Relaxed structures: Co8Ga

Films of Co8Ga with (001) faces were cut to different thicknesses. Each has the bulk's composition, and bare surfaces. The in-plane lattice was held at the bulk's, and all atoms relaxed.

Co8Ga (I4/mmm), spin-polarized, relaxed in PBEsol:
{"group": "I4/mmm", "cell": {"a": 7.417, "c": 3.486}, "sites": [["Co", "8h", 0.1721, 0.1721, 0.5], ["Co", "8i", 0, 0.3397, 0], ["Ga", "2a", 0, 0, 0]]}

The (001) surface of Co8Ga (I4/mmm), 3.5 Å film, spin-polarized, relaxed in PBEsol:
18
Lattice="7.4173 0 0 0 7.4173 0 0 0 14.7428" pbc="T T F"
Ga 3.709 3.709 6.204
Co 1.201 1.201 6.64
Co 3.709 1.214 6.579
Co 6.216 1.201 6.64
Co 1.214 3.709 6.579
Co 6.203 3.709 6.579
Co 1.201 6.216 6.64
Co 3.709 6.203 6.579
Co 6.216 6.216 6.64
Co 2.507 2.507 8.102
Co 4.91 2.507 8.102
Co 2.507 4.91 8.102
Co 4.91 4.91 8.102
Co 2.495 0 8.164
Co 4.923 0 8.164
Co 0 2.495 8.164
Co 0 4.923 8.164
Ga 0 0 8.538

The (001) surface of Co8Ga (I4/mmm), 3.5 Å film, spin-polarized, relaxed in r2SCAN:
18
Lattice="7.5061 0 0 0 7.5061 0 0 0 14.7428" pbc="T T F"
Ga 3.753 3.753 6.26
Co 3.753 1.231 6.528
Co 1.231 3.753 6.528
Co 6.275 3.753 6.528
Co 3.753 6.275 6.528
Co 1.235 1.235 6.58
Co 6.271 1.235 6.58
Co 1.235 6.271 6.58
Co 6.271 6.271 6.58
Co 2.522 0 8.215
Co 4.984 0 8.215
Co 0 2.522 8.215
Co 2.518 2.518 8.163
Co 4.988 2.518 8.163
Co 0 4.984 8.215
Co 2.518 4.988 8.163
Co 4.988 4.988 8.163
Ga 0 0 8.483

The (001) surface of Co8Ga (I4/mmm), 5.2 Å film, spin-polarized, relaxed in PBEsol:
27
Lattice="7.4173 0 0 0 7.4173 0 0 0 16.4856" pbc="T T F"
Ga 3.709 3.709 6.405
Co 1.261 1.261 6.535
Co 6.157 1.261 6.535
Co 1.261 6.157 6.535
Co 6.157 6.157 6.535
Co 3.709 1.209 6.559
Co 1.209 3.709 6.559
Co 6.208 3.709 6.559
Co 3.709 6.208 6.559
Ga 0 0 8.243
Co 2.503 0 8.243
Co 4.914 0 8.243
Co 2.442 2.442 8.243
Co 4.976 2.442 8.243
Co 0 2.503 8.243
Co 0 4.914 8.243
Co 2.442 4.976 8.243
Co 4.976 4.976 8.243
Co 3.709 1.209 9.927
Co 1.209 3.709 9.927
Co 6.208 3.709 9.927
Co 3.709 6.208 9.927
Co 1.261 1.261 9.951
Co 6.157 1.261 9.951
Co 1.261 6.157 9.951
Co 6.157 6.157 9.951
Ga 3.709 3.709 10.081

The (001) surface of Co8Ga (I4/mmm), 5.2 Å film, spin-polarized, relaxed in r2SCAN:
27
Lattice="7.5061 0 0 0 7.5061 0 0 0 16.4856" pbc="T T F"
Ga 3.753 3.753 6.352
Co 3.753 1.242 6.511
Co 1.262 1.262 6.534
Co 6.245 1.262 6.534
Co 1.242 3.753 6.511
Co 6.264 3.753 6.511
Co 1.262 6.245 6.534
Co 6.245 6.245 6.534
Co 3.753 6.264 6.511
Ga 0 0 8.243
Co 2.541 0 8.243
Co 4.965 0 8.243
Co 0 2.541 8.243
Co 2.496 2.496 8.243
Co 5.01 2.496 8.243
Co 0 4.965 8.243
Co 2.496 5.01 8.243
Co 5.01 5.01 8.243
Co 3.753 1.242 9.975
Co 1.262 1.262 9.951
Co 6.245 1.262 9.951
Co 1.242 3.753 9.975
Co 6.264 3.753 9.975
Co 1.262 6.245 9.951
Co 6.245 6.245 9.951
Co 3.753 6.264 9.975
Ga 3.753 3.753 10.134

The (001) surface of Co8Ga (I4/mmm), 7.0 Å film, spin-polarized, relaxed in PBEsol:
36
Lattice="7.4173 0 0 0 7.4173 0 0 0 18.2284" pbc="T T F"
Ga 3.709 3.709 6.399
Co 1.226 1.226 6.562
Co 3.709 1.209 6.567
Co 6.191 1.226 6.562
Co 1.209 3.709 6.567
Co 6.208 3.709 6.567
Co 1.226 6.191 6.562
Co 3.709 6.208 6.567
Co 6.191 6.191 6.562
Co 2.509 0 8.226
Co 4.908 0 8.226
Co 2.43 2.43 8.204
Co 4.987 2.43 8.204
Co 0 2.509 8.226
Co 0 4.908 8.226
Co 2.43 4.987 8.204
Co 4.987 4.987 8.204
Ga 0 0 8.333
Ga 3.709 3.709 9.896
Co 3.709 1.199 10.003
Co 1.279 1.279 10.024
Co 6.139 1.279 10.024
Co 1.199 3.709 10.003
Co 6.218 3.709 10.003
Co 1.279 6.139 10.024
Co 6.139 6.139 10.024
Co 3.709 6.218 10.003
Co 2.5 0 11.661
Co 4.918 0 11.661
Co 0 2.5 11.661
Co 2.482 2.482 11.666
Co 4.935 2.482 11.666
Co 0 4.918 11.661
Co 2.482 4.935 11.666
Co 4.935 4.935 11.666
Ga 0 0 11.829

The (001) surface of Co8Ga (I4/mmm), 7.0 Å film, spin-polarized, relaxed in r2SCAN:
36
Lattice="7.5061 0 0 0 7.5061 0 0 0 18.2284" pbc="T T F"
Ga 3.753 3.753 6.364
Co 3.753 1.245 6.504
Co 1.255 1.255 6.519
Co 6.251 1.255 6.519
Co 1.245 3.753 6.504
Co 6.261 3.753 6.504
Co 1.255 6.251 6.519
Co 3.753 6.261 6.504
Co 6.251 6.251 6.519
Co 2.541 0 8.212
Co 4.965 0 8.212
Co 0 2.541 8.212
Co 2.469 2.469 8.22
Co 5.038 2.469 8.22
Co 0 4.965 8.212
Co 2.469 5.038 8.22
Co 5.038 5.038 8.22
Ga 0 0 8.278
Ga 3.753 3.753 9.95
Co 3.753 1.212 10.017
Co 1.285 1.285 10.009
Co 6.222 1.285 10.009
Co 1.212 3.753 10.017
Co 6.294 3.753 10.017
Co 1.285 6.222 10.009
Co 6.222 6.222 10.009
Co 3.753 6.294 10.017
Co 2.508 0 11.725
Co 4.998 0 11.725
Co 0 2.508 11.725
Co 2.498 2.498 11.71
Co 5.008 2.498 11.71
Co 0 4.998 11.725
Co 2.498 5.008 11.71
Co 5.008 5.008 11.71
Ga 0 0 11.864
